Relaxed structures: In

The outermost plane of In on both faces of a (111) film of In was replaced by Ag, Ta or W. The film has 8 atoms in its cell. They relaxed, at the in-plane lattice that an earlier step gave it.

A (111) film of In, about 9 Å thick, relaxed in PBEsol (Quantum ESPRESSO):
8
Lattice="5.2641 0 0 -2.6321 4.5589 0 0 0 20.4958" pbc="T T F"
In 2.632 1.52 6.69
In 0 3.039 7.503
In 0 0 8.608
In 2.632 1.52 9.816
In 0 3.039 10.68
In 0 0 11.888
In 2.632 1.52 12.993
In 0 3.039 13.806

A (111) film of In, about 9 Å thick, with Ag for the outermost In, relaxed in PBEsol (Quantum ESPRESSO):
8
Lattice="5.2641 0 0 -2.6321 4.5589 0 0 0 20.118" pbc="T T F"
In 0 3.039 7.026
Ag 2.632 1.52 7.312
In 0 0 8.205
In 2.632 1.52 10.042
In 0 3.039 10.076
In 0 0 11.913
Ag 0 3.039 12.806
In 2.632 1.52 13.092

A (111) film of In, about 9 Å thick, with Ta for the outermost In, relaxed in PBEsol (Quantum ESPRESSO):
8
Lattice="5.2641 0 0 -2.6321 4.5589 0 0 0 20.118" pbc="T T F"
In 0 3.039 6.741
In 0 0 7.646
Ta 2.632 1.52 7.716
In 0 3.039 9.641
In 2.632 1.52 10.477
Ta 0 3.039 12.402
In 0 0 12.472
In 2.632 1.52 13.377

A (111) film of In, about 9 Å thick, with W for the outermost In, relaxed in PBEsol (Quantum ESPRESSO):
8
Lattice="5.2641 0 0 -2.6321 4.5589 0 0 0 20.118" pbc="T T F"
In 0 3.039 6.802
In 0 0 7.669
W 2.632 1.52 7.778
In 0 3.039 9.656
In 2.632 1.52 10.462
W 0 3.039 12.34
In 0 0 12.449
In 2.632 1.52 13.316
